Orthorhombic Nb3Ni2Al7 from first principles

The starting structure is that of NbAl3 (I4/mmm), with 2/9 of the Al replaced by Ni in one ordered arrangement.

How was it computed?
The geometry is from PBEsol (VASP, 450 eV cutoff) under symmetry constraints. Values from the machine-learned potential PET-OMat-S follow a separate relaxation.

Computing times, on virtual CPUs of a shared server
Method | k-points | One run
PBEsol (VASP) | 7×7×7 | 2.8 min on 2 CPUs
r2SCAN+rVV10 (VASP) | 7×7×7 | 19 min on 2 CPUs
PET-OMat-S | n/a | under 1 s on 1 CPU
One run is the wall time to compute the 12-atom cell from scratch, at fixed geometry with those k-points, plus any analysis of its bands, orbitals and charges, which differs between methods.

A machine-learned potential finds that this structure, once disturbed, distorts and gains at least 26 meV per atom. The density of states is a broadened average over interpolated bands, and can be 20% or more from the value at the Fermi level itself. The properties listed below are for a state with no moment on Ni.

Where are the atoms?
data_Nb3Ni2Al7
_symmetry_space_group_name_H-M 'Fmmm'
_symmetry_Int_Tables_number 69
_cell_length_a 5.395
_cell_length_b 8.206
_cell_length_c 16.219
_cell_angle_alpha 90
_cell_angle_beta 90
_cell_angle_gamma 90
loop_
_atom_site_label
_atom_site_fract_x
_atom_site_fract_y
_atom_site_fract_z
Al1 0.25 0.25 0.0854
Al2 0 0 0
Al3 0.25 0.25 0.25
Ni1 0 0 0.328
Nb1 0 0 0.1666
Nb2 0 0 0.5

What is known of its stability?
At 0 K, PET-OMat-S finds it unstable, with imaginary vibration at the zone centre (down to 102i cm⁻¹).

What does the calculation predict?
Property | PBEsol | PET-OMat-S
Formation energy (eV/atom) | −0.222 | −0.234
Volume per atom (Å³) | 14.96 | 15.45
Density of states within 0.4 eV of E_F (states/eV per atom) | 0.91 | n/a

It has no band gap in PBEsol, and the states at the Fermi level are mainly Nb d and Ni d.